Computed properties of La2RuNiO6 (P4/mmm)

La2RuNiO6 was modelled from La2TiFeO6 (P4/mmm; itself made from LaTiO3 by substitution) by replacing Fe by Ni, then replacing Ti by Ru.

Method
PBEsol: plane-wave DFT (VASP), gave the structure
MACE-MPA-0: machine-learned potential, relaxed for itself

Computing times, on virtual CPUs of a shared server
Method | k-points | One run
PBEsol (VASP) | 9×9×5 | 11 min on 8 CPUs
MACE-MPA-0 | n/a | under 1 s on 1 CPU
One run is the wall time to compute the 10-atom cell from scratch, at fixed geometry with those k-points, plus any analysis of its bands, orbitals and charges, which differs between methods.

A machine-learned potential finds that this structure, once disturbed, distorts and gains at least 105 meV per atom. The density of states is a broadened average over interpolated bands, and can be 20% or more from the value at the Fermi level itself. In a related crystal, the spin moment per atom still moved on a denser k-mesh. PBEsol often misses the gap of magnetic compounds like this one. The spins were started parallel, and another order may lie lower.

Structure
The crystal is tetragonal (P4/mmm). Its primitive cell in JSON:
{"lattice_angstrom": [[3.8262, 0.0, 0.0], [0.0, 3.8262, 0.0], [0.0, 0.0, 7.9022]], "species": ["O", "O", "O", "O", "O", "O", "Ru", "Ni", "La", "La"], "fractional": [[0.5, 0.5, 0.7546], [0.0, 0.5, 0.0], [0.5, 0.0, 0.0], [0.5, 0.5, 0.2454], [0.0, 0.5, 0.5], [0.5, 0.0, 0.5], [0.5, 0.5, 0.5], [0.5, 0.5, 0.0], [0.0, 0.0, 0.7714], [0.0, 0.0, 0.2286]]}

Stability
At 0 K, MACE-MPA-0 finds it unstable, with imaginary vibration at the zone centre (down to 78i cm⁻¹).

Properties
Method | Formation energy (eV/atom) | Spin moment per atom (μB) | Volume per atom (Å³) | Density of states at E_F (states/eV per atom)
PBEsol | −2.218 | 0.06 | 11.57 | 0.51
MACE-MPA-0 | n/a | n/a | 12.34 | n/a

It has no band gap in PBEsol, and the states at the Fermi level are mainly Ru d and Ni d.